Relaxed structures: TmCo2B2C

Films of TmCo2B2C with (100) faces were cut to different thicknesses. Each has the bulk's composition, and bare surfaces. The in-plane lattice was held at the bulk's, and all atoms relaxed.

TmCo2B2C (I4/mmm), spin-polarized, relaxed in PBEsol:
{"group": "I4/mmm", "cell": {"a": 3.46, "c": 10.285}, "sites": [["B", "4e", 0, 0, 0.3545], ["C", "2b", 0, 0, 0.5], ["Co", "4d", 0, 0.5, 0.25], ["Tm", "2a", 0, 0, 0]]}

TmCo2B2C (I4/mmm), spin-polarized, relaxed in r2SCAN (doubtful):
{"group": "I4/mmm", "cell": {"a": 3.458, "c": 10.52}, "sites": [["B", "4e", 0, 0, 0.3574], ["C", "2b", 0, 0, 0.5], ["Co", "4d", 0, 0.5, 0.25], ["Tm", "2a", 0, 0, 0]]}

The (100) surface of TmCo2B2C (I4/mmm), 3.5 Å film, spin-polarized, relaxed in PBEsol:
12
Lattice="10.2852 0 0 0 3.4602 0 0 0 14.7301" pbc="T T F"
C 0 1.73 6.491
Co 2.441 0 6.551
Co 7.844 0 6.551
Tm 5.143 1.73 6.605
B 1.445 1.73 6.715
B 8.841 1.73 6.715
B 3.698 0 8.015
B 6.587 0 8.015
Tm 0 0 8.125
C 5.143 0 8.239
Co 2.701 1.73 8.179
Co 7.584 1.73 8.179

The (100) surface of TmCo2B2C (I4/mmm), 3.5 Å film, spin-polarized, relaxed in r2SCAN (doubtful):
12
Lattice="10.5173 0 0 0 3.4579 0 0 0 14.7301" pbc="T T F"
C 0 1.729 6.285
B 1.429 1.729 6.486
B 9.088 1.729 6.486
Co 2.597 0 6.612
Co 7.92 0 6.612
Tm 5.259 1.729 6.772
Tm 0 0 7.958
Co 2.662 1.729 8.118
Co 7.855 1.729 8.118
B 3.83 0 8.244
B 6.687 0 8.244
C 5.259 0 8.445

The (100) surface of TmCo2B2C (I4/mmm), 6.9 Å film, spin-polarized, relaxed in PBEsol:
24
Lattice="10.2852 0 0 0 3.4602 0 0 0 18.1904" pbc="T T F"
C 0 1.73 6.378
Co 2.48 0 6.58
Co 7.805 0 6.58
B 1.435 1.73 6.616
Tm 5.143 1.73 6.6
B 8.85 1.73 6.616
Tm 0 0 8.177
B 3.644 0 8.215
C 5.143 0 8.236
B 6.641 0 8.215
Co 2.56 1.73 8.231
Co 7.725 1.73 8.231
Co 2.583 0 9.959
Co 7.703 0 9.959
C 0 1.73 9.954
B 1.499 1.73 9.976
Tm 5.143 1.73 10.013
B 8.787 1.73 9.976
Tm 0 0 11.59
B 3.708 0 11.575
B 6.578 0 11.575
Co 2.663 1.73 11.611
Co 7.623 1.73 11.611
C 5.143 0 11.813
